Relaxed structures: CsHP2MoO9

In CsHP2MoO9, every P atom was replaced by N, As or Sb. Each began in the structure of CsHP2MoO9, and the atoms and the lattice relaxed within its symmetry.

CsHP2MoO9 (P21/c), relaxed in r2SCAN (doubtful: two programs disagree under PBEsol):
{"group": "P2_1/c", "cell": {"a": 6.271, "b": 14.125, "c": 10.01, "beta": 99.79}, "sites": [["Cs", "4e", 0.2001, 0.6616, 0.3546], ["H", "4e", 0.2983, 0.2339, 0.8808], ["Mo", "4e", 0.2999, 0.5452, 0.7247], ["O", "4e", 0.015, 0.5342, 0.7857], ["O", "4e", 0.1714, 0.1953, 0.7509], ["O", "4e", 0.1876, 0.0958, 0.5427], ["O", "4e", 0.2402, 0.0165, 0.0778], ["O", "4e", 0.2648, 0.6597, 0.6718], ["O", "4e", 0.3523, 0.0875, 0.3334], ["O", "4e", 0.3805, 0.0396, 0.7697], ["O", "4e", 0.3837, 0.2379, 0.4677], ["O", "4e", 0.4056, 0.599, 0.9329], ["P", "4e", 0.1813, 0.0962, 0.7019], ["P", "4e", 0.3913, 0.1281, 0.4741]]}

CsHP2MoO9 (P21/c), relaxed in PBEsol (doubtful: two programs disagree under PBEsol):
{"group": "P2_1/c", "cell": {"a": 6.291, "b": 14.014, "c": 10.161, "beta": 100.49}, "sites": [["Cs", "4e", 0.1954, 0.6593, 0.3682], ["H", "4e", 0.2949, 0.233, 0.8718], ["Mo", "4e", 0.2953, 0.5476, 0.7302], ["O", "4e", 0.0106, 0.5354, 0.7871], ["O", "4e", 0.1757, 0.1988, 0.7477], ["O", "4e", 0.1861, 0.0975, 0.5417], ["O", "4e", 0.2343, 0.0133, 0.0832], ["O", "4e", 0.2586, 0.6638, 0.6797], ["O", "4e", 0.347, 0.0854, 0.3348], ["O", "4e", 0.3824, 0.2396, 0.4628], ["O", "4e", 0.3865, 0.0412, 0.7677], ["O", "4e", 0.4056, 0.5998, 0.9335], ["P", "4e", 0.1856, 0.098, 0.6996], ["P", "4e", 0.3896, 0.129, 0.4731]]}

CsHP2MoO9 (P21/c), relaxed in HSE06:
{"group": "P2_1/c", "cell": {"a": 6.28, "b": 14.14, "c": 10.431, "beta": 100.22}, "sites": [["Cs", "4e", 0.1986, 0.6579, 0.369], ["H", "4e", 0.2964, 0.2371, 0.8712], ["Mo", "4e", 0.2991, 0.5496, 0.7367], ["O", "4e", 0.0141, 0.5394, 0.7929], ["O", "4e", 0.176, 0.1989, 0.7424], ["O", "4e", 0.1863, 0.1002, 0.5421], ["O", "4e", 0.2393, 0.0129, 0.0978], ["O", "4e", 0.2644, 0.662, 0.6835], ["O", "4e", 0.3501, 0.0818, 0.3432], ["O", "4e", 0.3771, 0.2379, 0.4575], ["O", "4e", 0.3818, 0.0428, 0.7591], ["O", "4e", 0.409, 0.6046, 0.9336], ["P", "4e", 0.1831, 0.1001, 0.6949], ["P", "4e", 0.3872, 0.1289, 0.4737]]}

CsHN2MoO9 (P21/c), relaxed in PBEsol:
{"group": "P2_1/c", "cell": {"a": 5.871, "b": 14.099, "c": 12.192, "beta": 112.56}, "sites": [["Cs", "4e", 0.2739, 0.6263, 0.3739], ["H", "4e", 0.2566, 0.202, 0.7731], ["Mo", "4e", 0.3126, 0.5781, 0.7379], ["N", "4e", 0.1857, 0.1163, 0.5719], ["N", "4e", 0.426, 0.1954, 0.3744], ["O", "4e", 0.0555, 0.1004, 0.4704], ["O", "4e", 0.0625, 0.5286, 0.7572], ["O", "4e", 0.1625, 0.1842, 0.6311], ["O", "4e", 0.266, 0.6988, 0.7216], ["O", "4e", 0.3224, 0.2161, 0.8617], ["O", "4e", 0.3349, 0.5316, 0.6107], ["O", "4e", 0.3713, 0.0545, 0.6237], ["O", "4e", 0.3783, 0.1479, 0.2848], ["O", "4e", 0.4477, 0.6741, 0.0245]]}

CsHAs2MoO9 (P21/c), relaxed in PBEsol (doubtful: two programs disagree under PBEsol):
{"group": "P2_1/c", "cell": {"a": 6.487, "b": 14.634, "c": 10.074, "beta": 101.15}, "sites": [["As", "4e", 0.184, 0.0951, 0.7143], ["As", "4e", 0.3992, 0.1226, 0.4708], ["Cs", "4e", 0.1687, 0.6627, 0.3599], ["H", "4e", 0.326, 0.2317, 0.8942], ["Mo", "4e", 0.2938, 0.541, 0.7158], ["O", "4e", 0.0179, 0.5243, 0.7721], ["O", "4e", 0.1701, 0.0986, 0.5377], ["O", "4e", 0.1746, 0.1996, 0.7739], ["O", "4e", 0.2279, 0.0108, 0.062], ["O", "4e", 0.2633, 0.6549, 0.6774], ["O", "4e", 0.338, 0.0916, 0.3085], ["O", "4e", 0.3876, 0.579, 0.9312], ["O", "4e", 0.399, 0.0313, 0.7798], ["O", "4e", 0.4249, 0.2394, 0.4779]]}

CsHAs2MoO9 (P21/c), relaxed in HSE06:
{"group": "P2_1/c", "cell": {"a": 6.483, "b": 14.84, "c": 10.327, "beta": 100.87}, "sites": [["As", "4e", 0.1835, 0.0969, 0.7094], ["As", "4e", 0.3972, 0.1228, 0.4704], ["Cs", "4e", 0.1682, 0.6607, 0.3606], ["H", "4e", 0.3308, 0.2349, 0.8919], ["Mo", "4e", 0.2964, 0.5433, 0.7234], ["O", "4e", 0.0193, 0.5291, 0.7779], ["O", "4e", 0.174, 0.1022, 0.5392], ["O", "4e", 0.1768, 0.1985, 0.7685], ["O", "4e", 0.2322, 0.0084, 0.0765], ["O", "4e", 0.2694, 0.6536, 0.6836], ["O", "4e", 0.3385, 0.088, 0.3161], ["O", "4e", 0.3923, 0.5821, 0.9329], ["O", "4e", 0.3954, 0.0336, 0.7706], ["O", "4e", 0.4232, 0.2371, 0.4715]]}

CsHSb2MoO9 (P21/c), relaxed in PBEsol:
{"group": "P2_1/c", "cell": {"a": 6.354, "b": 15.387, "c": 9.293, "beta": 92.55}, "sites": [["Cs", "4e", 0.0768, 0.2369, 0.1263], ["H", "4e", 0.4558, 0.7405, 0.1184], ["Mo", "4e", 0.2467, 0.0034, 0.8127], ["O", "4e", 0.013, 0.5452, 0.7223], ["O", "4e", 0.2298, 0.5984, 0.2074], ["O", "4e", 0.234, 0.7019, 0.6188], ["O", "4e", 0.249, 0.5359, 0.4886], ["O", "4e", 0.3014, 0.6365, 0.9003], ["O", "4e", 0.3161, 0.0315, 0.5414], ["O", "4e", 0.3833, 0.1086, 0.835], ["O", "4e", 0.4168, 0.1987, 0.3818], ["O", "4e", 0.4327, 0.0236, 0.2406], ["Sb", "4e", 0.3054, 0.5956, 0.702], ["Sb", "4e", 0.4605, 0.5879, 0.0654]]}

CsHSb2MoO9 (P21/c), held on the lattice of CsHP2MoO9, relaxed in r2SCAN:
{"group": "P2_1/c", "cell": {"a": 6.27, "b": 14.112, "c": 10.034, "beta": 99.84}, "sites": [["Cs", "4e", 0.1072, 0.7253, 0.4179], ["H", "4e", 0.3523, 0.2395, 0.9429], ["Mo", "4e", 0.2739, 0.0134, 0.1799], ["O", "4e", 0.0217, 0.5413, 0.2748], ["O", "4e", 0.1395, 0.0823, 0.5919], ["O", "4e", 0.1558, 0.606, 0.673], ["O", "4e", 0.2172, 0.0601, 0.016], ["O", "4e", 0.2215, 0.2063, 0.8242], ["O", "4e", 0.3441, 0.1159, 0.2975], ["O", "4e", 0.3481, 0.5429, 0.923], ["O", "4e", 0.4351, 0.2234, 0.5279], ["O", "4e", 0.4512, 0.0264, 0.8161], ["Sb", "4e", 0.1575, 0.0804, 0.7941], ["Sb", "4e", 0.3707, 0.0934, 0.4928]]}

CsHSb2MoO9 (P21/c), held on the lattice of CsHP2MoO9, relaxed in PBEsol:
{"group": "P2_1/c", "cell": {"a": 6.291, "b": 14.014, "c": 10.161, "beta": 100.49}, "sites": [["Cs", "4e", 0.1102, 0.7271, 0.4223], ["H", "4e", 0.3378, 0.2363, 0.9284], ["Mo", "4e", 0.2717, 0.0148, 0.1804], ["O", "4e", 0.0242, 0.5445, 0.2773], ["O", "4e", 0.1401, 0.0805, 0.5941], ["O", "4e", 0.1515, 0.6058, 0.6735], ["O", "4e", 0.2159, 0.0622, 0.0177], ["O", "4e", 0.2234, 0.2075, 0.8217], ["O", "4e", 0.3424, 0.1165, 0.2971], ["O", "4e", 0.3467, 0.5423, 0.9204], ["O", "4e", 0.4302, 0.2253, 0.5233], ["O", "4e", 0.4562, 0.0272, 0.8191], ["Sb", "4e", 0.1596, 0.0789, 0.795], ["Sb", "4e", 0.3698, 0.0941, 0.4941]]}

CsHSb2MoO9 (P21/c), held on the lattice of CsHP2MoO9, relaxed in HSE06:
{"group": "P2_1/c", "cell": {"a": 6.281, "b": 14.15, "c": 10.422, "beta": 100.2}, "sites": [["Cs", "4e", 0.1185, 0.7279, 0.423], ["H", "4e", 0.3409, 0.2433, 0.9345], ["Mo", "4e", 0.2662, 0.0142, 0.176], ["O", "4e", 0.0348, 0.5426, 0.2833], ["O", "4e", 0.1467, 0.0773, 0.5941], ["O", "4e", 0.1486, 0.6026, 0.6732], ["O", "4e", 0.2175, 0.0624, 0.0227], ["O", "4e", 0.223, 0.203, 0.8152], ["O", "4e", 0.3326, 0.1092, 0.3004], ["O", "4e", 0.3483, 0.5482, 0.9348], ["O", "4e", 0.413, 0.2202, 0.5168], ["O", "4e", 0.4596, 0.0261, 0.8163], ["Sb", "4e", 0.1648, 0.0779, 0.787], ["Sb", "4e", 0.3632, 0.0891, 0.4884]]}
